Relaxed structures: LaAlO3

Shear strain was applied to LaAlO3 between [001] and [110]. The strain is the decrease of the right angle between them, in hundredths of a radian. Only the atoms relaxed in the strained cells.

LaAlO3 (Pm-3m), unstable to distortion according to a learned potential, relaxed in PBE (our DFT code):
{"group": "Pm-3m", "cell": {"a": 3.812}, "sites": [["Al", "1a", 0, 0, 0], ["La", "1b", 0.5, 0.5, 0.5], ["O", "3d", 0, 0, 0.5]]}

LaAlO3 (Pm-3m), unstable to distortion according to a learned potential, relaxed in WC (SIESTA):
{"group": "Pm-3m", "cell": {"a": 3.783}, "sites": [["Al", "1a", 0, 0, 0], ["La", "1b", 0.5, 0.5, 0.5], ["O", "3d", 0, 0, 0.5]]}

LaAlO3 (Pm-3m), +1.12% shear strain between [001] and [110], relaxed in PBE (our DFT code):
{"group": "C2/m", "cell": {"a": 5.392, "b": 5.392, "c": 3.813, "beta": 90.64}, "sites": [["Al", "2a", 0, 0, 0], ["La", "2d", 0, 0.5, 0.5], ["O", "2c", 0, 0, 0.5], ["O", "4e", 0.25, 0.25, 0]]}

LaAlO3 (Pm-3m), +1.12% shear strain between [001] and [110], relaxed in PBEsol (VASP):
{"group": "C2/m", "cell": {"a": 5.333, "b": 5.332, "c": 3.771, "beta": 90.64}, "sites": [["Al", "2a", 0, 0, 0], ["La", "2d", 0, 0.5, 0.5], ["O", "2c", 0, 0, 0.5], ["O", "4e", 0.25, 0.25, 0]]}

LaAlO3 (Pm-3m), +1.12% shear strain between [001] and [110], relaxed in WC (SIESTA):
{"group": "C2/m", "cell": {"a": 5.35, "b": 5.35, "c": 3.783, "beta": 90.64}, "sites": [["Al", "2a", 0, 0, 0], ["La", "2d", 0, 0.5, 0.5], ["O", "2c", 0, 0, 0.5], ["O", "4e", 0.25, 0.25, 0]]}

LaAlO3 (Pm-3m), +2.25% shear strain between [001] and [110], relaxed in PBE (our DFT code):
{"group": "C2/m", "cell": {"a": 5.392, "b": 5.392, "c": 3.813, "beta": 91.29}, "sites": [["Al", "2a", 0, 0, 0], ["La", "2d", 0, 0.5, 0.5], ["O", "2c", 0, 0, 0.5], ["O", "4e", 0.25, 0.25, 0]]}

LaAlO3 (Pm-3m), +2.25% shear strain between [001] and [110], relaxed in WC (SIESTA):
{"group": "C2/m", "cell": {"a": 5.35, "b": 5.35, "c": 3.783, "beta": 91.29}, "sites": [["Al", "2a", 0, 0, 0], ["La", "2d", 0, 0.5, 0.5], ["O", "2c", 0, 0, 0.5], ["O", "4e", 0.25, 0.25, 0]]}

LaAlO3 (Pm-3m), +3.38% shear strain between [001] and [110], relaxed in PBE (our DFT code):
{"group": "C2/m", "cell": {"a": 5.392, "b": 5.392, "c": 3.813, "beta": 91.94}, "sites": [["Al", "2a", 0, 0, 0], ["La", "2d", 0, 0.5, 0.5], ["O", "2c", 0, 0, 0.5], ["O", "4e", 0.25, 0.25, 0]]}
